Relaxed structures: Ba2SrNBi

In Ba2SrNBi, a fraction x of the Sr atoms was replaced by Ca. Every composition used one cell of 20 atoms with 4 of these sites, and the atoms and the lattice relaxed.

Ba2SrNBi (P4/mmm), relaxed in PBEsol (VASP):
{"group": "P4/mmm", "cell": {"a": 5.461, "c": 5.226}, "sites": [["Ba", "2e", 0, 0.5, 0.5], ["Bi", "1c", 0.5, 0.5, 0], ["N", "1b", 0, 0, 0.5], ["Sr", "1a", 0, 0, 0]]}

Ba2SrNBi (P4/mmm), relaxed in GAM (VASP):
{"group": "P4/mmm", "cell": {"a": 5.668, "c": 5.402}, "sites": [["Ba", "2e", 0, 0.5, 0.5], ["Bi", "1c", 0.5, 0.5, 0], ["N", "1b", 0, 0, 0.5], ["Sr", "1a", 0, 0, 0]]}

Ba8Sr3CaN4Bi4 (I4/mmm), relaxed in PBEsol (VASP):
{"group": "I4/mmm", "cell": {"a": 10.934, "c": 10.309}, "sites": [["Ba", "16n", 0, 0.2496, 0.2466], ["Bi", "8h", 0.2472, 0.2472, 0.5], ["Ca", "2a", 0, 0, 0], ["N", "4d", 0, 0.5, 0.25], ["N", "4e", 0, 0, 0.2363], ["Sr", "2b", 0, 0, 0.5], ["Sr", "4c", 0, 0.5, 0]]}

Ba8Sr3CaN4Bi4 (I4/mmm), relaxed in GAM (VASP):
{"group": "I4/mmm", "cell": {"a": 11.352, "c": 10.645}, "sites": [["Ba", "16n", 0, 0.2494, 0.246], ["Bi", "8h", 0.2473, 0.2473, 0.5], ["Ca", "2a", 0, 0, 0], ["N", "4d", 0, 0.5, 0.25], ["N", "4e", 0, 0, 0.2357], ["Sr", "2b", 0, 0, 0.5], ["Sr", "4c", 0, 0.5, 0]]}

Ba4SrCaN2Bi2 (Cmmm), relaxed in PBEsol (VASP):
{"group": "Cmmm", "cell": {"a": 10.145, "b": 10.951, "c": 5.477}, "sites": [["Ba", "4e", 0.25, 0.25, 0], ["Ba", "4h", 0.2433, 0, 0.5], ["Bi", "4j", 0, 0.2551, 0.5], ["Ca", "2a", 0, 0, 0], ["N", "4g", 0.2377, 0, 0], ["Sr", "2b", 0, 0.5, 0]]}

Ba4SrCaN2Bi2 (Cmmm), relaxed in GAM (VASP):
{"group": "Cmmm", "cell": {"a": 10.466, "b": 11.379, "c": 5.687}, "sites": [["Ba", "4e", 0.25, 0.25, 0], ["Ba", "4h", 0.2422, 0, 0.5], ["Bi", "4j", 0, 0.2553, 0.5], ["Ca", "2a", 0, 0, 0], ["N", "4g", 0.2371, 0, 0], ["Sr", "2b", 0, 0.5, 0]]}

Ba8SrCa3N4Bi4 (I4/mmm), relaxed in PBEsol (VASP):
{"group": "I4/mmm", "cell": {"a": 10.97, "c": 9.994}, "sites": [["Ba", "16n", 0, 0.2503, 0.2468], ["Bi", "8h", 0.2476, 0.2476, 0.5], ["Ca", "2a", 0, 0, 0], ["Ca", "4c", 0, 0.5, 0], ["N", "4d", 0, 0.5, 0.25], ["N", "4e", 0, 0, 0.2386], ["Sr", "2b", 0, 0, 0.5]]}

Ba8SrCa3N4Bi4 (I4/mmm), relaxed in GAM (VASP):
{"group": "I4/mmm", "cell": {"a": 11.401, "c": 10.297}, "sites": [["Ba", "16n", 0, 0.2505, 0.2463], ["Bi", "8h", 0.2476, 0.2476, 0.5], ["Ca", "2a", 0, 0, 0], ["Ca", "4c", 0, 0.5, 0], ["N", "4d", 0, 0.5, 0.25], ["N", "4e", 0, 0, 0.2382], ["Sr", "2b", 0, 0, 0.5]]}

Ba2CaNBi (P4/mmm), relaxed in r2SCAN (VASP):
{"group": "P4/mmm", "cell": {"a": 5.566, "c": 4.976}, "sites": [["Ba", "2e", 0, 0.5, 0.5], ["Bi", "1c", 0.5, 0.5, 0], ["Ca", "1a", 0, 0, 0], ["N", "1b", 0, 0, 0.5]]}

Ba2CaNBi (P4/mmm), relaxed in PBEsol (VASP):
{"group": "P4/mmm", "cell": {"a": 5.497, "c": 4.915}, "sites": [["Ba", "2e", 0, 0.5, 0.5], ["Bi", "1c", 0.5, 0.5, 0], ["Ca", "1a", 0, 0, 0], ["N", "1b", 0, 0, 0.5]]}

Ba2CaNBi (P4/mmm), relaxed in GAM (VASP):
{"group": "P4/mmm", "cell": {"a": 5.716, "c": 5.057}, "sites": [["Ba", "2e", 0, 0.5, 0.5], ["Bi", "1c", 0.5, 0.5, 0], ["Ca", "1a", 0, 0, 0], ["N", "1b", 0, 0, 0.5]]}
